Relaxed structures: Ta4Pt5Zn

The amount of Pd in Ta4Pt5Zn was varied, by putting it in place of one Pt atom (site 1 of 3) in cells of 50, 20 and 10 atoms. In each cell the atoms and the lattice relaxed.

Ta4Pt5Zn (P4/mmm), relaxed in r2SCAN+SOC:
{"group": "P4/mmm", "cell": {"a": 2.819, "c": 19.777}, "sites": [["Pt", "1c", 0.5, 0.5, 0], ["Pt", "2h", 0.5, 0.5, 0.2062], ["Pt", "2h", 0.5, 0.5, 0.4084], ["Ta", "2g", 0, 0, 0.1028], ["Ta", "2g", 0, 0, 0.3087], ["Zn", "1b", 0, 0, 0.5]]}

Ta4Pt5Zn (P4/mmm), relaxed in HSE06:
{"group": "P4/mmm", "cell": {"a": 2.806, "c": 19.93}, "sites": [["Pt", "1c", 0.5, 0.5, 0], ["Pt", "2h", 0.5, 0.5, 0.2058], ["Pt", "2h", 0.5, 0.5, 0.4074], ["Ta", "2g", 0, 0, 0.1026], ["Ta", "2g", 0, 0, 0.3081], ["Zn", "1b", 0, 0, 0.5]]}

Pd substituting for Pt (site 1 of 3) in Ta4Pt5Zn (P4/mmm), 4% Pd, relaxed in r2SCAN:
{"group": "P4/m", "cell": {"a": 6.297, "c": 19.843}, "sites": [["Pd", "1c", 0.5, 0.5, 0], ["Pt", "2h", 0.5, 0.5, 0.2061], ["Pt", "2h", 0.5, 0.5, 0.4085], ["Pt", "4j", 0.0993, 0.3009, 0], ["Pt", "8l", 0.0999, 0.2999, 0.4085], ["Pt", "8l", 0.1001, 0.3, 0.2062], ["Ta", "2g", 0, 0, 0.1029], ["Ta", "2g", 0, 0, 0.3088], ["Ta", "8l", 0.1994, 0.6003, 0.1029], ["Ta", "8l", 0.2, 0.5999, 0.309], ["Zn", "1b", 0, 0, 0.5], ["Zn", "4k", 0.2001, 0.5999, 0.5]]}

Pd substituting for Pt (site 1 of 3) in Ta4Pt5Zn (P4/mmm), 4% Pd, relaxed in PBEsol:
{"group": "P4/m", "cell": {"a": 6.268, "c": 19.74}, "sites": [["Pd", "1c", 0.5, 0.5, 0], ["Pt", "2h", 0.5, 0.5, 0.2058], ["Pt", "2h", 0.5, 0.5, 0.408], ["Pt", "4j", 0.0992, 0.3008, 0], ["Pt", "8l", 0.0999, 0.2999, 0.408], ["Pt", "8l", 0.1, 0.3, 0.2059], ["Ta", "2g", 0, 0, 0.1028], ["Ta", "2g", 0, 0, 0.3086], ["Ta", "8l", 0.1995, 0.6002, 0.1028], ["Ta", "8l", 0.2, 0.5999, 0.3087], ["Zn", "1b", 0, 0, 0.5], ["Zn", "4k", 0.2001, 0.5999, 0.5]]}

Pd substituting for Pt (site 1 of 3) in Ta4Pt5Zn (P4/mmm), 10% Pd, relaxed in r2SCAN:
{"group": "I4/mmm", "cell": {"a": 3.985, "c": 39.63}, "sites": [["Pd", "2a", 0, 0, 0], ["Pt", "2b", 0, 0, 0.5], ["Pt", "4e", 0, 0, 0.1029], ["Pt", "4e", 0, 0, 0.2041], ["Pt", "4e", 0, 0, 0.2958], ["Pt", "4e", 0, 0, 0.3969], ["Ta", "8g", 0, 0.5, 0.0514], ["Ta", "8g", 0, 0.5, 0.1544], ["Zn", "4d", 0, 0.5, 0.25]]}

Pd substituting for Pt (site 1 of 3) in Ta4Pt5Zn (P4/mmm), 10% Pd, relaxed in PBEsol:
{"group": "I4/mmm", "cell": {"a": 3.966, "c": 39.435}, "sites": [["Pd", "2a", 0, 0, 0], ["Pt", "2b", 0, 0, 0.5], ["Pt", "4e", 0, 0, 0.1028], ["Pt", "4e", 0, 0, 0.2039], ["Pt", "4e", 0, 0, 0.296], ["Pt", "4e", 0, 0, 0.397], ["Ta", "8g", 0, 0.5, 0.0513], ["Ta", "8g", 0, 0.5, 0.1543], ["Zn", "4d", 0, 0.5, 0.25]]}

Pd substituting for Pt (site 1 of 3) in Ta4Pt5Zn (P4/mmm), 20% Pd, relaxed in r2SCAN:
10
Lattice="2.821 0 0 0 2.821 0 0 0 19.7894" pbc="T T T"
Pd 1.41 1.41 0
Ta 0 0 2.037
Pt 1.41 1.41 4.078
Ta 0 0 6.111
Pt 1.41 1.41 8.079
Zn 0 0 9.895
Pt 1.41 1.41 11.71
Ta 0 0 13.679
Pt 1.41 1.41 15.711
Ta 0 0 17.752

Pd substituting for Pt (site 1 of 3) in Ta4Pt5Zn (P4/mmm), 20% Pd, relaxed in PBEsol:
10
Lattice="2.8068 0 0 0 2.8068 0 0 0 19.6912" pbc="T T T"
Pd 1.403 1.403 0
Ta 0 0 2.022
Pt 1.403 1.403 4.051
Ta 0 0 6.075
Pt 1.403 1.403 8.029
Zn 0 0 9.846
Pt 1.403 1.403 11.662
Ta 0 0 13.617
Pt 1.403 1.403 15.64
Ta 0 0 17.669

Pd substituting for Pt (site 1 of 3) in Ta4Pt5Zn (P4/mmm), 20% Pd, relaxed in r2SCAN+SOC:
10
Lattice="2.8199 0 0 0 2.8199 0 0 0 19.7688" pbc="T T T"
Pd 1.41 1.41 0
Ta 0 0 2.037
Pt 1.41 1.41 4.074
Ta 0 0 6.104
Pt 1.41 1.41 8.072
Zn 0 0 9.884
Pt 1.41 1.41 11.697
Ta 0 0 13.665
Pt 1.41 1.41 15.695
Ta 0 0 17.732

Pd substituting for Pt (site 1 of 3) in Ta4Pt5Zn (P4/mmm), 20% Pd, relaxed in HSE06:
10
Lattice="2.8066 0 0 0 2.8066 0 0 0 19.9201" pbc="T T T"
Pd 1.403 1.403 0
Ta 0 0 2.043
Pt 1.403 1.403 4.102
Ta 0 0 6.137
Pt 1.403 1.403 8.114
Zn 0 0 9.96
Pt 1.403 1.403 11.806
Ta 0 0 13.783
Pt 1.403 1.403 15.818
Ta 0 0 17.877
